Computed properties of W2Mo3S4Se6 (Cm)

The starting structure is that of MoSe2 (R3m), with 2/5 of the Se replaced by S and 2/5 of the Mo replaced by W in one ordered arrangement.

Method
r2SCAN+D3(BJ): meta-GGA DFT (our DFT code), gave the structure
HSE06+D3(BJ): hybrid DFT (our DFT code), at the r2SCAN+D3(BJ) geometry

Computing times, on virtual CPUs of a shared AMD EPYC server
Method | k-points | One run
r2SCAN+D3(BJ) (our DFT code) | 7×7×7 | 4.7 min on 8 CPUs
r2SCAN+D3(BJ) (VASP) | 7×7×7 | not given
r2SCAN+D3(BJ)-ATM (our DFT code) | 7×7×7 | 3.6 min on 2 CPUs
HSE06+D3(BJ) (our DFT code) | 5×5×5 | 4.8 min on 8 CPUs
HSE12s (our DFT code) | 5×5×5 | 5.6 min on 8 CPUs
One run is the wall time to compute the 15-atom cell from scratch, at fixed geometry with those k-points, plus any analysis of its bands, orbitals and charges, which differs between methods. Semilocal runs correct the energies, forces and stresses of HSE06+D3(BJ) (our DFT code) and HSE12s (our DFT code) for a coarse k-mesh, and a single run's time leaves them out.

Spin-orbit coupling is left out of the properties listed below, though the crystal holds W. The formation energy's elemental references include the S8 molecule. The HSE06+D3(BJ) k-mesh is coarse, which can put its gap about 0.05 eV off.

Structure
data_W2Mo3S4Se6
_symmetry_space_group_name_H-M 'Cm'
_symmetry_Int_Tables_number 8
_cell_length_a 12.958
_cell_length_b 3.25
_cell_length_c 14.6
_cell_angle_alpha 90
_cell_angle_beta 107.73
_cell_angle_gamma 90
loop_
_atom_site_label
_atom_site_fract_x
_atom_site_fract_y
_atom_site_fract_z
S1 0.4199 0 0.0834
S2 0.6429 0 0.048
S3 0.6264 0 0.4815
S4 0.0414 0 0.8544
Se1 0.0142 0 0.2835
Se2 0.2542 0 0.2443
Se3 0.8602 0 0.4493
Se4 0.21 0 0.6821
Se5 0.4557 0 0.6533
Se6 0.807 0 0.8869
Mo1 0.0642 0 0.1295
Mo2 0.6699 0 0.3325
Mo3 0.8653 0 0.7362
W1 0.2689 0 0.5325
W2 0.4642 0 0.9361

Properties
Band gap (eV): r2SCAN+D3(BJ) gives 1.02, HSE06+D3(BJ) gives 1.41
Formation energy (eV/atom): r2SCAN+D3(BJ) gives −0.836
Volume per atom (Å³): r2SCAN+D3(BJ) gives 19.52
Harmonic-mean hole mass (m_e): r2SCAN+D3(BJ) gives 0.81, HSE06+D3(BJ) gives 0.75

In r2SCAN+D3(BJ) the gap is indirect; the valence edge is mainly Mo d and W d.

Stability
At 0 K, the machine-learned potential PET-OMat-S+D3(BJ) finds no imaginary vibration in a supercell of 30 atoms.